Computed properties of GeBiSbS4 (I-4m2)

GeBiSbS4 was derived from GeBiSbTe4 (I-4m2; itself made from GeSb2Te4 by substitution) by replacing Te by S.

Method
The geometry is from PBE (our DFT code, 420 eV cutoff) under symmetry constraints. Values from the machine-learned potential PET-OMat-S, rSCAN (VASP) and PBEsol (GPAW) follow a separate relaxation.

Computing times, on virtual CPUs of a shared Intel Xeon (Granite Rapids) server
Method | k-points | One run
PBE (our DFT code) | 6×6×6 | 46 s on 1 CPU
PBEsol (GPAW) | 6×6×6 | not given
rSCAN (VASP) | 6×6×6 | not given
PET-OMat-S | n/a | under 1 s on 1 CPU
One run is the wall time to compute the 7-atom cell from scratch, at fixed geometry with those k-points, plus any analysis of its bands, orbitals and charges, which differs between methods.

A machine-learned potential finds that this structure, once disturbed, distorts and gains at least 63 meV per atom. The formation energy's elemental references include the S8 molecule.

Structure
data_GeBiSbS4
_symmetry_space_group_name_H-M 'I-4m2'
_symmetry_Int_Tables_number 119
_cell_length_a 5.569
_cell_length_b 5.569
_cell_length_c 10.955
_cell_angle_alpha 90
_cell_angle_beta 90
_cell_angle_gamma 90
loop_
_atom_site_label
_atom_site_fract_x
_atom_site_fract_y
_atom_site_fract_z
Ge1 0 0 0
Sb1 0 0 0.5
S1 0 0.5 0.0054
S2 0 0 0.2496
Bi1 0.5 0 0.25

Ge has 6 S at 2.73 to 2.78 Å; Bi has 6 S at 2.78 to 2.80 Å; Sb has 6 S at 2.74 to 2.78 Å.

Properties
Property | PBE | PET-OMat-S | rSCAN | PBEsol
Formation energy (eV/atom) | −0.183 | −0.170 | n/a | n/a
Volume per atom (Å³) | 24.26 | 24.24 | 23.71 | 23.05
Highest TO phonon at Γ (cm⁻¹) | 228 | 228 | n/a | n/a

It has no band gap in PBE.

Stability
At 0 K, PBE finds it unstable, with imaginary vibration at the zone centre (down to 189i cm⁻¹).